Relaxed structures: PuPt

One point defect at a time was put into PuPt: Pu-on-Pt antisite; Pu vacancy. The perfect cell has 24 atoms. In each cell the atoms and the lattice relaxed.

A neutral Pu-on-Pt antisite in PuPt (Cmcm), 24-atom cell, spin-polarized, relaxed in PBEsol:
{"group": "Imm2", "cell": {"a": 8.676, "b": 11.322, "c": 10.702}, "sites": [["Pt", "2b", 0, 0.5, 0.5441], ["Pt", "4c", 0.2481, 0.5, 0.7103], ["Pt", "4d", 0, 0.146, 0.5374], ["Pt", "4d", 0, 0.3102, 0.0369], ["Pt", "8e", 0.2464, 0.3347, 0.2122], ["Pu", "2a", 0, 0, 0.0322], ["Pu", "2a", 0, 0, 0.7587], ["Pu", "2b", 0, 0.5, 0.2637], ["Pu", "4c", 0.2272, 0.5, 0.9839], ["Pu", "4d", 0, 0.1635, 0.2726], ["Pu", "4d", 0, 0.3241, 0.7675], ["Pu", "8e", 0.2262, 0.3248, 0.4838]]}

A neutral Pu vacancy in PuPt (Cmcm), 24-atom cell, spin-polarized, relaxed in PBEsol:
{"group": "Imm2", "cell": {"a": 8.466, "b": 11.397, "c": 10.574}, "sites": [["Pt", "2a", 0, 0, 0.0492], ["Pt", "2b", 0, 0.5, 0.5358], ["Pt", "4c", 0.2471, 0.5, 0.7177], ["Pt", "4d", 0, 0.177, 0.537], ["Pt", "4d", 0, 0.3402, 0.0335], ["Pt", "8e", 0.2493, 0.1688, 0.711], ["Pu", "2b", 0, 0.5, 0.2652], ["Pu", "4c", 0.2366, 0, 0.4913], ["Pu", "4d", 0, 0.1707, 0.2656], ["Pu", "4d", 0, 0.3344, 0.7655], ["Pu", "8e", 0.2412, 0.1633, 0.9797]]}
